Crystal record: Ga4ScAlN6 (Cm)

Ga4ScAlN6 was modelled from Ga2AlN3 (Cm; itself made from GaN by substitution) by replacing 50% of the Al by Sc in an ordered pattern.

PBE: plane-wave DFT (our DFT code), gave the structure
B3LYP: hybrid DFT (VASP), at the PBE geometry
MACE-MPA-0: machine-learned potential, relaxed for itself

Computing times, on virtual CPUs of a shared Intel Xeon (Granite Rapids) server
Method | k-points | One run
PBE (our DFT code) | 8×8×4 | 2.8 min on 1 CPU
r2SCAN+D3(BJ) (our DFT code) | 8×8×4 | 2 min on 1 CPU
B3LYP (VASP) | 4×4×2 | not given
MACE-MPA-0 | n/a | under 1 s on 1 CPU
One run is the wall time to compute the 12-atom cell from scratch, at fixed geometry with those k-points, plus any analysis of its bands, orbitals and charges, which differs between methods.

The crystal is monoclinic (Cm). Its primitive cell in POSCAR format:
Ga4ScAlN6
1.0
0 -3.251 0
5.9493 1.6255 0.0359
-1.969 0 7.449
N Sc Al Ga
6 1 1 4
Direct
0.8161 0.6322 0.5206
0.4243 0.8485 0.2156
0.4846 0.9692 0.8459
0.1026 0.2051 0.5798
0.1549 0.3098 0.1798
0.7622 0.5244 0.9132
0.9463 0.8926 0.3832
0.2768 0.5536 0.0514
0.2232 0.4464 0.4469
0.6147 0.2293 0.7268
0.8874 0.7747 0.7815
0.557 0.114 0.1054

Property | Method and value
Band gap (eV) | PBE gives 2.22, B3LYP gives 3.89
Formation energy (eV/atom) | PBE gives −0.760, MACE-MPA-0 gives −0.848
Volume per atom (Å³) | PBE gives 12.03, MACE-MPA-0 gives 11.93
Mean static permittivity | PBE gives 11.2
Bulk modulus (GPa) | PBE gives 167, MACE-MPA-0 gives 156
Harmonic-mean electron mass (m_e) | PBE gives 0.213

In PBE the gap is direct; the valence edge is mainly N p; the conduction edge is mainly N s and Ga s.

At 0 K, PBE finds no imaginary vibration at the zone centre. Its PBE energy of mixing from Ga2AlN3 and Ga2ScN3 in the Cm structure is +8 meV/atom.